Relaxed structures: ZnSiN2

A uniaxial stress strained ZnSiN2 along [0001]. Positive strain is tensile. Indices refer to the conventional cell of the ordered crystal (P3m1). The atoms and the rest of the lattice relaxed, so that the only stress is the imposed one.

ZnSiN2 (P3m1), -1% uniaxial strain along [0001], relaxed in PBEsol (VASP):
{"group": "P3m1", "cell": {"a": 3.05, "c": 5.158}, "sites": [["N", "1a", 0, 0, 0.1599], ["N", "1b", "1/3", "2/3", 0.6051], ["Si", "1a", 0, 0, 0.4801], ["Zn", "1b", "1/3", "2/3", 0.0049]]}

ZnSiN2 (P3m1), -0.5% uniaxial strain along [0001], relaxed in PBEsol (VASP):
{"group": "P3m1", "cell": {"a": 3.047, "c": 5.184}, "sites": [["N", "1a", 0, 0, 0.1607], ["N", "1b", "1/3", "2/3", 0.605], ["Si", "1a", 0, 0, 0.4796], ["Zn", "1b", "1/3", "2/3", 0.0047]]}

ZnSiN2 (P3m1), +0.5% uniaxial strain along [0001], relaxed in PBEsol (VASP):
{"group": "P3m1", "cell": {"a": 3.041, "c": 5.236}, "sites": [["N", "1a", 0, 0, 0.1623], ["N", "1b", "1/3", "2/3", 0.6047], ["Si", "1a", 0, 0, 0.4785], ["Zn", "1b", "1/3", "2/3", 0.0046]]}

ZnSiN2 (P3m1), +1% uniaxial strain along [0001], relaxed in PBEsol (VASP):
{"group": "P3m1", "cell": {"a": 3.038, "c": 5.263}, "sites": [["N", "1a", 0, 0, 0.163], ["N", "1b", "1/3", "2/3", 0.6045], ["Si", "1a", 0, 0, 0.4779], ["Zn", "1b", "1/3", "2/3", 0.0046]]}

ZnSiN2 (P3m1), +1% uniaxial strain along [0001], other dimensions held, relaxed in PBEsol (VASP):
{"group": "P3m1", "cell": {"a": 3.044, "c": 5.263}, "sites": [["N", "1a", 0, 0, 0.1628], ["N", "1b", "1/3", "2/3", 0.6043], ["Si", "1a", 0, 0, 0.4779], ["Zn", "1b", "1/3", "2/3", 0.005]]}
